Relaxed structures: GaAl2N3

The Al and Ga atoms of GaAl2N3 were arranged in different patterns on the sites that they share. All patterns used one cell of 12 atoms with 6 of these sites, and the atoms and the lattice relaxed.

GaAl2N3 (Cm), Cm order with 44% unlike pairs, relaxed in PBEsol (VASP):
{"group": "Cm", "cell": {"a": 11.483, "b": 3.136, "c": 7.419, "beta": 104.79}, "sites": [["Al", "2a", 0.1122, 0.5, 0.7221], ["Al", "2a", 0.2218, 0, 0.446], ["Al", "2a", 0.2777, 0, 0.0531], ["Al", "2a", 0.3884, 0.5, 0.7779], ["Ga", "2a", 0.0564, 0.5, 0.1101], ["Ga", "2a", 0.443, 0.5, 0.3913], ["N", "2a", 0.0982, 0, 0.5746], ["N", "2a", 0.1561, 0, 0.1849], ["N", "2a", 0.2626, 0.5, 0.9044], ["N", "2a", 0.314, 0.5, 0.5194], ["N", "2a", 0.4263, 0, 0.2342], ["N", "2a", 0.4833, 0, 0.842]]}
